Relaxed structures: Ti2Ir3Rh3

In Ti2Ir3Rh3, one Ti atom in 6 (site 2 of 2) was replaced by V, Mn or Ta. All runs used one cell of 24 atoms, in which the atoms and the lattice relaxed.

Ti2Ir3Rh3 (P-6m2), relaxed in HSE06:
{"group": "P-6m2", "cell": {"a": 5.449, "c": 4.346}, "sites": [["Ir", "3k", 0.3359, 0.168, 0.5], ["Rh", "3j", 0.5006, 0.0011, 0], ["Ti", "1a", 0, 0, 0], ["Ti", "1d", "1/3", "2/3", 0.5]]}

V substituting for Ti (site 2 of 2) in Ti2Ir3Rh3 (P-6m2), 1 in 6, relaxed in r2SCAN:
{"group": "R32", "cell": {"a": 9.449, "c": 13.097}, "sites": [["Ir", "9e", 0, 0.4987, 0.5], ["Ir", "18f", 0.0024, 0.4998, 0.1666], ["Rh", "9d", 0, 0.168, 0], ["Rh", "18f", 0.0005, 0.1662, 0.3339], ["Ti", "6c", 0, 0, 0.1659], ["Ti", "9d", 0, 0.6667, 0], ["V", "3b", 0, 0, 0.5]]}

V substituting for Ti (site 2 of 2) in Ti2Ir3Rh3 (P-6m2), 1 in 6, relaxed in PBEsol:
{"group": "R32", "cell": {"a": 9.397, "c": 13.043}, "sites": [["Ir", "9e", 0, 0.4989, 0.5], ["Ir", "18f", 0.0023, 0.4999, 0.1666], ["Rh", "9d", 0, 0.1681, 0], ["Rh", "18f", 0.0005, 0.1664, 0.3339], ["Ti", "6c", 0, 0, 0.1659], ["Ti", "9d", 0, 0.6667, 0], ["V", "3b", 0, 0, 0.5]]}

V substituting for Ti (site 2 of 2) in Ti2Ir3Rh3 (P-6m2), 1 in 6, relaxed in r2SCAN+rVV10:
{"group": "R32", "cell": {"a": 9.419, "c": 13.064}, "sites": [["Ir", "9e", 0, 0.4988, 0.5], ["Ir", "18f", 0.0024, 0.4998, 0.1666], ["Rh", "9d", 0, 0.168, 0], ["Rh", "18f", 0.0005, 0.1662, 0.3339], ["Ti", "6c", 0, 0, 0.1659], ["Ti", "9d", 0, 0.6667, 0], ["V", "3b", 0, 0, 0.5]]}

V substituting for Ti (site 2 of 2) in Ti2Ir3Rh3 (P-6m2), 1 in 6, relaxed in HSE06:
{"group": "R32", "cell": {"a": 9.402, "c": 13.036}, "sites": [["Ir", "9d", 0, 0.4984, 0], ["Ir", "18f", 0.0024, 0.4995, 0.6666], ["Rh", "9e", 0, 0.1682, 0.5], ["Rh", "18f", 0.0005, 0.1663, 0.8339], ["Ti", "6c", 0, 0, 0.3341], ["Ti", "9e", 0, 0.6663, 0.5], ["V", "3a", 0, 0, 0]]}

Mn substituting for Ti (site 2 of 2) in Ti2Ir3Rh3 (P-6m2), 1 in 6, spin-polarized, relaxed in r2SCAN:
{"group": "R32", "cell": {"a": 9.462, "c": 13.1}, "sites": [["Ir", "9d", 0, 0.4985, 0], ["Ir", "18f", 0.0005, 0.499, 0.6663], ["Mn", "3a", 0, 0, 0], ["Rh", "9e", 0, 0.168, 0.5], ["Rh", "18f", 0.0001, 0.1654, 0.1671], ["Ti", "6c", 0, 0, 0.3356], ["Ti", "9e", 0, 0.6673, 0.5]]}

Mn substituting for Ti (site 2 of 2) in Ti2Ir3Rh3 (P-6m2), 1 in 6, spin-polarized, relaxed in PBEsol:
{"group": "R32", "cell": {"a": 9.385, "c": 13.036}, "sites": [["Ir", "9d", 0, 0.4986, 0], ["Ir", "18f", 0.0037, 0.5003, 0.6663], ["Mn", "3a", 0, 0, 0], ["Rh", "9e", 0, 0.1686, 0.5], ["Rh", "18f", 0.0005, 0.165, 0.8333], ["Ti", "6c", 0, 0, 0.3358], ["Ti", "9e", 0, 0.6674, 0.5]]}

Mn substituting for Ti (site 2 of 2) in Ti2Ir3Rh3 (P-6m2), 1 in 6, spin-polarized, relaxed in r2SCAN+rVV10:
{"group": "R32", "cell": {"a": 9.431, "c": 13.065}, "sites": [["Ir", "9d", 0, 0.4985, 0], ["Ir", "18f", 0.0008, 0.4991, 0.6663], ["Mn", "3a", 0, 0, 0], ["Rh", "9e", 0, 0.168, 0.5], ["Rh", "18f", 0.0001, 0.1654, 0.1671], ["Ti", "6c", 0, 0, 0.3356], ["Ti", "9e", 0, 0.6673, 0.5]]}

Mn substituting for Ti (site 2 of 2) in Ti2Ir3Rh3 (P-6m2), 1 in 6, spin-polarized, relaxed in HSE06 (doubtful):
{"group": "R32", "cell": {"a": 9.436, "c": 13.043}, "sites": [["Ir", "9e", 0, 0.4979, 0.5], ["Ir", "18f", 0.0014, 0.4995, 0.8336], ["Mn", "3b", 0, 0, 0.5], ["Rh", "9d", 0, 0.1675, 0], ["Rh", "18f", 0.0004, 0.1665, 0.6672], ["Ti", "6c", 0, 0, 0.1654], ["Ti", "9d", 0, 0.667, 0]]}

Ta substituting for Ti (site 2 of 2) in Ti2Ir3Rh3 (P-6m2), 1 in 6, relaxed in r2SCAN:
{"group": "R32", "cell": {"a": 9.492, "c": 13.147}, "sites": [["Ir", "9e", 0, 0.499, 0.5], ["Ir", "18f", 0.0011, 0.4993, 0.8332], ["Rh", "9d", 0, 0.1671, 0], ["Rh", "18f", 0, 0.1683, 0.3329], ["Ta", "3b", 0, 0, 0.5], ["Ti", "6c", 0, 0, 0.1663], ["Ti", "9d", 0, 0.6667, 0]]}

Ta substituting for Ti (site 2 of 2) in Ti2Ir3Rh3 (P-6m2), 1 in 6, relaxed in PBEsol:
{"group": "R32", "cell": {"a": 9.44, "c": 13.092}, "sites": [["Ir", "9e", 0, 0.4991, 0.5], ["Ir", "18f", 0.0013, 0.4996, 0.8332], ["Rh", "9d", 0, 0.1671, 0], ["Rh", "18f", 0, 0.1684, 0.6671], ["Ta", "3b", 0, 0, 0.5], ["Ti", "6c", 0, 0, 0.1663], ["Ti", "9d", 0, "2/3", 0]]}

Ta substituting for Ti (site 2 of 2) in Ti2Ir3Rh3 (P-6m2), 1 in 6, relaxed in r2SCAN+rVV10:
{"group": "R32", "cell": {"a": 9.462, "c": 13.113}, "sites": [["Ir", "9d", 0, 0.499, 0], ["Ir", "18f", 0.0012, 0.4994, 0.3332], ["Rh", "9e", 0, 0.167, 0.5], ["Rh", "18f", 0, 0.1683, 0.1671], ["Ta", "3a", 0, 0, 0], ["Ti", "6c", 0, 0, 0.3337], ["Ti", "9e", 0, 0.6666, 0.5]]}

Ta substituting for Ti (site 2 of 2) in Ti2Ir3Rh3 (P-6m2), 1 in 6, relaxed in HSE06:
{"group": "R32", "cell": {"a": 9.451, "c": 13.082}, "sites": [["Ir", "9d", 0, 0.4987, 0], ["Ir", "18f", 0.0013, 0.4991, 0.3333], ["Rh", "9e", 0, 0.1671, 0.5], ["Rh", "18f", 0.0001, 0.1685, 0.167], ["Ta", "3a", 0, 0, 0], ["Ti", "6c", 0, 0, 0.3337], ["Ti", "9e", 0, 0.6665, 0.5]]}
